Computed properties of Zr3PtS4Te4 (P2/m)

This crystal was derived from Hf3PtS4Te4 (P2/m; itself made from HfS2 by substitution) by replacing Hf by Zr.

The geometry is from r2SCAN+rVV10 (VASP, 450 eV cutoff) under symmetry constraints. Values from rev-vdW-DF2 (Quantum ESPRESSO) follow a separate relaxation.

Computing times, on virtual CPUs of a shared Intel Xeon server
Method | k-points | One run
r2SCAN+rVV10 (VASP) | 5×9×3 | not given
rev-vdW-DF2 (Quantum ESPRESSO) | 5×9×3 | 5.4 min on 8 CPUs
v2-sregTM (VASP) | 5×9×3 | not given
One run is the wall time to compute the 12-atom cell from scratch, at fixed geometry with those k-points, plus any analysis of its bands, orbitals and charges, which differs between methods.

The formation energy's elemental references include the S8 molecule. The density of states is a broadened average over interpolated bands, and can be 20% or more from the value at the Fermi level itself.

Property | r2SCAN+rVV10 | rev-vdW-DF2
Formation energy (eV/atom) | −1.048 | −0.934
Volume per atom (Å³) | 26.78 | 25.78
Density of states within 0.4 eV of E_F (states/eV per atom) | 0.29 | 0.37

It has no band gap in r2SCAN+rVV10.

The crystal is monoclinic (P2/m). Its primitive cell in POSCAR format:
Zr3PtS4Te4
1.0
0 0.2232 6.6441
3.7732 0 0
0 12.8216 0.0717
S Te Zr Pt
4 4 3 1
Direct
0.2253 0.5 0.845
0.2109 0 0.056
0.7891 0 0.944
0.7747 0.5 0.155
0.7315 0.5 0.6866
0.2685 0.5 0.3134
0.2716 0 0.5886
0.7284 0 0.4114
0.0066 0 0.7812
0.9934 0 0.2188
0 0.5 0.5
0 0.5 0